Computed properties of TaCoSi (Cmcm)

This crystal was modelled from TaCoSi (Pnma) by relaxing it anew from a structure of space group Cmcm.

Structure relaxed by r2SCAN in the program VASP. Also run on that structure: all-electron LDA (VWN) (FLEUR). Relaxed separately: PBEsol (VASP) and the machine-learned potential PET-OMat-S.

Computing times, on virtual CPUs of a shared AMD EPYC server
Method | k-points | One run
r2SCAN (VASP) | 10×10×7 | not given
PBEsol (VASP) | 10×10×7 | not given
LDA (VWN) (FLEUR) | 10×10×7 | 4.4 min on 4 CPUs
PET-OMat-S | n/a | under 1 s on 1 CPU
PBEsol+DMFT (w2dynamics) | 10×10×8 | not given
One run is the wall time to compute the 6-atom cell from scratch, at fixed geometry with those k-points, plus any analysis of its bands, orbitals and charges, which differs between methods. DMFT's k-points and times are for primitive cells, which can have fewer atoms, and one run covers its bands and all the iterations of its loop.

The properties listed below are for a state with no moment on Co. The density of states is a broadened average over interpolated bands, and can be 20% or more from the value at the Fermi level itself.

The crystal is orthorhombic (Cmcm). Its primitive cell in fractional coordinates:
a, b, c = 4.861, 4.861, 4.889 Å; α, β, γ = 90°, 90°, 137.14°
Si 0.4192 0.5808 0.25
Si 0.5808 0.4192 0.75
Co 0 0 0
Co 0 0 0.5
Ta 0.7117 0.2883 0.25
Ta 0.2883 0.7117 0.75

Property | Method and value
Formation energy (eV/atom) | r2SCAN gives −0.600, PBEsol gives −0.708, PET-OMat-S gives −0.640
Volume per atom (Å³) | r2SCAN gives 13.10, PBEsol gives 13.00, PET-OMat-S gives 13.34
Bulk modulus (GPa) | r2SCAN gives 252, PBEsol gives 250, PET-OMat-S gives 227
Density of states at E_F (states/eV per atom) | r2SCAN gives 0.55, PBEsol gives 0.61, LDA (VWN) gives 0.62
Shear modulus (GPa) | r2SCAN gives 152, PBEsol gives 145, PET-OMat-S gives 129
Debye temperature from elasticity (K) | r2SCAN gives 513, PBEsol gives 502, PET-OMat-S gives 475
Highest phonon at Γ (cm⁻¹) | PBEsol gives 488, PET-OMat-S gives 462

It has no band gap in r2SCAN, and the states at the Fermi level are mainly Co d and Ta d. Dynamical mean-field theory (PBEsol+DMFT in w2dynamics; U = 7.3 eV and J = 0.88 eV on Co d) describes the paramagnet at 600 K. Such results depend on U and J. The paramagnet is a Fermi liquid. It has a mass enhancement of 1.2 and no large unscreened d moment.

At 0 K, PBEsol finds no imaginary vibration at the zone centre. In r2SCAN another structure, of space group Pnma, lies 83 meV/atom lower.